Relaxed structures: Hf2GeSiO8

One point defect at a time was put into Hf2GeSiO8: O vacancy (next to 1 Ge); Hf vacancy (site 2 of 2). The perfect cell has 24 atoms. Its lattice was held, and the atoms relaxed.

Hf2GeSiO8 (C2), relaxed in r2SCAN (VASP):
{"group": "C2", "cell": {"a": 6.76, "b": 10.45, "c": 4.78, "beta": 135.0}, "sites": [["Ge", "2a", 0, 0.9999, 0], ["Hf", "2a", 0, 0.5, 0], ["Hf", "2b", 0, 0.75, 0.5], ["O", "4c", 0.1656, 0.3284, 0.9178], ["O", "4c", 0.1679, 0.9189, 0.4454], ["O", "4c", 0.2226, 0.5811, 0.8904], ["O", "4c", 0.2477, 0.6716, 0.4133], ["Si", "2b", 0, 0.25, 0.5]]}

Hf2GeSiO8 (started in C2), relaxed in PBE (VASP) (doubtful: it relaxed to a cell whose proportions differ from the given one's by over 8%):
{"group": "I-4", "cell": {"a": 4.819, "c": 10.56}, "sites": [["Ge", "2b", 0, 0, 0.5], ["Hf", "2a", 0, 0, 0], ["Hf", "2d", 0, 0.5, 0.75], ["O", "8g", 0.1665, 0.7525, 0.1718], ["O", "8g", 0.1689, 0.2779, 0.5811], ["Si", "2c", 0, 0.5, 0.25]]}

Hf2GeSiO8 (started in C2), relaxed in PBEsol (CP2K):
{"group": "I-4", "cell": {"a": 4.787, "c": 10.427}, "sites": [["Ge", "2b", 0, 0, 0.5], ["Hf", "2a", 0, 0, 0], ["Hf", "2d", 0, 0.5, 0.75], ["O", "8g", 0.1697, 0.7521, 0.1703], ["O", "8g", 0.1721, 0.2789, 0.5828], ["Si", "2c", 0, 0.5, 0.25]]}

A neutral O vacancy (next to 1 Ge) in Hf2GeSiO8 (C2), 24-atom cell, relaxed in r2SCAN (VASP):
23
Lattice="-2.3901 2.3901 5.225 2.3901 -2.3901 5.225 4.7803 4.7803 0" pbc="T T T"
O 1.21 1.585 1.823
O 3.541 3.17 1.789
Si 4.769 2.427 2.605
Hf 2.443 0.027 2.69
O -0.792 1.183 3.436
O 4.002 1.209 3.423
O 0.775 3.599 3.414
O 5.554 3.669 3.358
O 1.59 1.07 4.392
O 3.188 3.706 4.359
Hf 4.776 0.029 5.208
Ge 2.362 2.412 5.235
Hf 4.853 4.674 5.194
Ge -2.16 2.223 5.406
O 5.853 3.155 6.03
O 3.678 1.607 6.089
O 0.977 3.141 6.061
O 3.569 4.091 6.942
O 1.128 0.782 7.014
Si 2.372 -0.002 7.829
Hf 4.762 2.43 7.84
O 0.8 1.341 9.633
O 3.958 3.47 9.56

A neutral O vacancy (next to 1 Ge) in Hf2GeSiO8 (C2), 24-atom cell, relaxed in PBE (VASP) (doubtful: it relaxed to a cell whose proportions differ from the given one's by over 8%):
23
Lattice="-2.4096 2.4096 5.2798 2.4096 -2.4096 5.2798 4.8191 4.8191 0" pbc="T T T"
O 1.218 1.583 1.845
O 3.574 3.205 1.806
Si 4.809 2.453 2.632
Hf 2.475 0.03 2.727
O 0.787 3.623 3.446
O 5.606 3.704 3.39
O -0.809 1.195 3.471
O 4.033 1.225 3.458
O 1.597 1.078 4.439
O 3.22 3.735 4.405
Hf 4.815 0.028 5.261
Ge 2.381 2.431 5.292
Hf 4.899 4.704 5.25
Ge -2.175 2.234 5.462
O 0.976 3.166 6.124
O 5.889 3.184 6.092
O 3.709 1.613 6.156
O 3.597 4.129 7.012
O 1.138 0.792 7.091
Si 2.392 -0.006 7.91
Hf 4.797 2.45 7.924
O 0.813 1.368 9.733
O 3.979 3.486 9.652

A neutral O vacancy (next to 1 Ge) in Hf2GeSiO8 (C2), 24-atom cell, relaxed in PBEsol (CP2K):
23
Lattice="-2.3934 2.3934 5.2135 2.3934 -2.3934 5.2135 4.7867 4.7867 0" pbc="T T T"
O 1.208 1.556 1.805
O 3.551 3.191 1.768
Si 4.775 2.433 2.609
Hf 2.456 0.025 2.692
O -0.813 1.186 3.447
O 3.986 1.214 3.434
O 0.798 3.596 3.419
O 5.58 3.686 3.354
O 3.218 3.717 4.329
O 1.573 1.067 4.368
Hf 4.782 0.028 5.191
Ge 2.367 2.42 5.223
Hf 4.871 4.675 5.186
Ge -2.143 2.205 5.409
O 5.846 3.176 6.035
O 3.686 1.588 6.097
O 0.964 3.158 6.062
O 3.568 4.088 6.909
O 1.124 0.798 6.988
Si 2.376 -0.006 7.809
Hf 4.766 2.437 7.823
O 3.936 3.467 9.512
O 0.819 1.361 9.598
